Trigonal LiZnSeH from first principles

LiZnSeH was derived from NaZnSeH (R-3m) by replacing Na by Li.

Method
Structure relaxed by HSE06 in the program VASP. Also run on that structure: mBJ (VASP). Relaxed separately: r2SCAN (VASP) and the machine-learned potential PET-OMAD-S.

Computing times, on virtual CPUs of a shared Intel Xeon server
Method | k-points | One run
HSE06 (VASP) | 4×4×4 | 5.9 min on 6 CPUs
r2SCAN (VASP) | 7×7×7 | 5.7 min on 1 CPU
mBJ (VASP) | 7×7×7 | 3.5 min on 1 CPU
M11-L (VASP) | 7×7×7 | 22 min on 2 CPUs
M06 (VASP) | 4×4×4 | 3 min on 12 CPUs
PET-OMAD-S | n/a | under 1 s on 1 CPU
One run is the wall time to compute the 8-atom cell from scratch, at fixed geometry with those k-points, plus any analysis of its bands, orbitals and charges, which differs between methods. Semilocal runs correct the energies, forces and stresses of HSE06 (VASP) for a coarse k-mesh, and a single run's time leaves them out.

The HSE06 k-mesh is coarse, which can put its gap about 0.05 eV off.

Structure
The crystal is trigonal, R-3m (No. 166, hexagonal axes), with a = 3.882 Å, c = 30.031 Å. Its sites are H 6c (0, 0, 0.1883); Li 3a (0, 0, 0), 3b (0, 0, 1/2); Zn 6c (0, 0, 0.2423); Se 6c (0, 0, 0.3898). Zn has 1 H at 1.62 and 3 Se at 2.47 Å.

Stability
At 0 K, PET-OMAD-S finds it unstable, with imaginary vibration in a supercell of 32 atoms (down to 59i cm⁻¹).

Properties
Property | Method and value
Band gap (eV) | HSE06 gives 3.25, r2SCAN gives 2.76, mBJ gives 3.72
Formation energy (eV/atom) | HSE06 gives −0.641, r2SCAN gives −0.668, PET-OMAD-S gives −0.558
Volume per atom (Å³) | HSE06 gives 16.33, r2SCAN gives 16.05, PET-OMAD-S gives 15.65
Bulk modulus (GPa) | PET-OMAD-S gives 35
Harmonic-mean electron mass (m_e) | r2SCAN gives 0.513
Harmonic-mean hole mass (m_e) | r2SCAN gives 0.54

In HSE06 the gap is indirect; the valence edge is mainly Se p and H s. PBEsol+D3(BJ) in the program VASP disagrees on the band gap, giving 1.75 eV.